Orthorhombic Sc5Al3N8 from first principles

The starting structure is that of ScN (Fm-3m), with 3/8 of the Sc replaced by Al in one ordered arrangement.

Structure relaxed by PBEsol in the program VASP. Also run on that structure: the hybrid B3LYP (VASP). Relaxed separately: the machine-learned potential PET-MAD-S 1.6+D3(BJ).

Computing times, on virtual CPUs of a shared server
Method | k-points | One run
PBEsol (VASP) | 5×5×4 | 3.5 min on 1 CPU
r2SCAN (VASP) | 5×5×4 | 4.2 min on 2 CPUs
B3LYP (VASP) | 3×3×2 | 9.1 min on 6 CPUs
PET-MAD-S 1.6+D3(BJ) | n/a | under 1 s on 1 CPU
One run is the wall time to compute the 16-atom cell from scratch, at fixed geometry with those k-points, plus any analysis of its bands, orbitals and charges, which differs between methods.

The B3LYP k-mesh misses a band edge, which was reached by a step of 0.52 eV along the PBEsol bands.

{"space_group": "Cmm2 (No. 35)", "abc_angstrom": [6.111, 8.732, 6.107], "angles": [90, 90, 90], "sites": [["N", "4d", 0.2551, 0, 0.0053], ["N", "4e", 0, 0.258, 0.2677], ["N", "4d", 0.2566, 0, 0.4908], ["N", "4e", 0, 0.249, 0.7357], ["Al", "2b", 0, 0.5, 0.2561], ["Al", "4c", 0.25, 0.25, 0.4985], ["Sc", "4c", 0.25, 0.25, 0.0038], ["Sc", "2b", 0, 0.5, 0.7424], ["Sc", "2a", 0, 0, 0.2543], ["Sc", "2a", 0, 0, 0.7435]]}

Band gap (eV): PBEsol gives 0.49, B3LYP gives 2.21
Formation energy (eV/atom): PBEsol gives −1.733, PET-MAD-S 1.6+D3(BJ) gives −1.946
Volume per atom (Å³): PBEsol gives 10.18, PET-MAD-S 1.6+D3(BJ) gives 10.07
Bulk modulus (GPa): PET-MAD-S 1.6+D3(BJ) gives 220

In PBEsol the gap is nearly direct; the valence edge is mainly N p; the conduction edge is mainly Sc d.

At 0 K, PET-MAD-S 1.6+D3(BJ) finds no imaginary vibration in a supercell of 64 atoms.